ZrTiCo2 (Fm-3m)

The starting structure is a calculated one from the Alexandria database (agm002745308).

Method
The geometry is from r2SCAN (VASP, 450 eV cutoff) under symmetry constraints. Values from PBEsol (VASP) and the machine-learned potential PET-OMat-S follow a separate relaxation.

Computing times, on virtual CPUs of a shared Intel Xeon server
Method | k-points | One run
r2SCAN (VASP) | 11×11×11 | not given
r2SCAN (GPAW) | 11×11×11 | 7 min on 4 CPUs
PBEsol (VASP) | 11×11×11 | not given
r2SCAN+SOC (VASP) | 11×11×11 | not given
MS2 (GPAW) | 11×11×11 | 6.4 min on 4 CPUs
PET-OMat-S | n/a | under 1 s on 1 CPU
PBEsol+DMFT (w2dynamics) | 12×12×12 | not given
One run is the wall time to compute the 4-atom cell from scratch, at fixed geometry with those k-points, plus any analysis of its bands, orbitals and charges, which differs between methods. DMFT's k-points and times are for primitive cells, which can have fewer atoms, and one run covers its bands and all the iterations of its loop.

r2SCAN tends to overstate a metal's moments. Bulk ZrTiCo2 was computed with parallel spins. At its relaxed geometry under PBEsol, the lower of two antiparallel starts ends within 15 meV per magnetic atom, so the true order is left open. That test may not hold for r2SCAN, which finds much larger moments. The k-mesh alone can make changes of about 3% in the density of states, so its trend here is hardly resolved.

Structure
The crystal is cubic (Fm-3m). Its primitive cell in POSCAR format:
ZrTiCo2
1.0
0 2.5356 3.5858
-2.1959 -1.2678 3.5858
2.1959 -1.2678 3.5858
Ti Co Zr
1 2 1
Direct
0.5 0.5 0.5
0.25 0.25 0.25
0.75 0.75 0.75
0 0 0

Properties
Formation energy (eV/atom): r2SCAN gives −0.354, PBEsol gives −0.321, PET-OMat-S gives −0.320
Spin moment per atom (μB): r2SCAN gives 0.46, PBEsol gives 0.25
Volume per atom (Å³): r2SCAN gives 14.97, PBEsol gives 14.08, PET-OMat-S gives 14.83
Bulk modulus (GPa): PBEsol gives 150, PET-OMat-S gives 136

It has no band gap in r2SCAN, and the states at the Fermi level are mainly Ti d, Co d and Zr d. All-electron LDA in the program FLEUR disagrees on the spin moment per atom, giving 0.00 μB. Dynamical mean-field theory (PBEsol+DMFT in w2dynamics; U = 7.3 eV and J = 0.88 eV on Co d; U = 3.7 eV and J = 0.57 eV on Ti d) describes the paramagnet at 600 K. Such results depend on U and J. The paramagnet is a Fermi liquid. It has a mass enhancement of 1.7 and no large unscreened d moment.

Stability
At 0 K, PBEsol finds no imaginary vibration at the zone centre.